Crystal record: Nb2TaMo4 (R3m)

This crystal was derived from Nb2WMo4 (R3m; itself made from Mo by substitution) by replacing W by Ta.

Method
The geometry is from r2SCAN (our DFT code, 500 eV cutoff) under symmetry constraints. Values from PBEsol (our DFT code) and the machine-learned potential SevenNet-l3i5 follow a separate relaxation.

Computing times, on virtual CPUs of a shared AMD EPYC server
Method | k-points | One run
r2SCAN (our DFT code) | 11×11×11 | 2.7 min on 1 CPU
PBEsol (our DFT code) | 11×11×11 | 1.7 min on 1 CPU
MS-PBEl (VASP) | 11×11×11 | not given
MS2 (VASP) | 11×11×11 | not given
HSE06 (our DFT code) | 9×9×9 | 2 min on 12 CPUs
HSEsol (our DFT code) | 9×9×9 | 80 s on 12 CPUs
SevenNet-l3i5 | n/a | under 1 s on 1 CPU
One run is the wall time to compute the 7-atom cell from scratch, at fixed geometry with those k-points, plus any analysis of its bands, orbitals and charges, which differs between methods.

The resistivity is only the part that phonons cause in a perfect, ordered crystal, by the Boltzmann equation with harmonic phonons and no thermal expansion. In tests, half of 74 compounds measured 1.1 to 2 times r2SCAN's value, or 1.2 to 2.1 times PBEsol's, in part from their defects. A quarter measured more, carbides often several times as much, and a few about a third less than was computed. Spin-orbit coupling is left out, and can matter with Ta: in tests with Ta, W, Re, Ir and Pt, leaving it out put the resistivity 4 to 36% low. The mean over directions is the inverse of the mean conductivity, and is near a polycrystal's value.

Structure
The crystal is trigonal (R3m). Its primitive cell in extended XYZ format, in Å:
7
Lattice="-4.5318 0 0 2.2659 -3.9246 0 2.2659 1.3082 6.5011" pbc="T T T"
Nb 2.266 -1.308 4.664
Nb -2.266 -1.308 1.786
Mo 0 -2.616 6.471
Mo 0 0 5.599
Mo 0 -2.616 3.716
Mo 0 -2.616 0.946
Ta 0 0 2.822

Stability
At 0 K, r2SCAN finds no imaginary vibration in a supercell of 448 atoms.

Properties
Method | Formation energy (eV/atom) | Volume per atom (Å³) | Resistivity from phonons at 300 K (mean over directions), in μΩ cm | Bulk modulus (GPa)
r2SCAN | −0.118 | 16.52 | 6.3 | n/a
PBEsol | −0.115 | 16.17 | 5.8 | 242
SevenNet-l3i5 | −0.126 | 16.81 | n/a | 232

It has no band gap in r2SCAN, and the states at the Fermi level are mainly Mo d and Nb d. It has none in HSE06 or HSEsol either.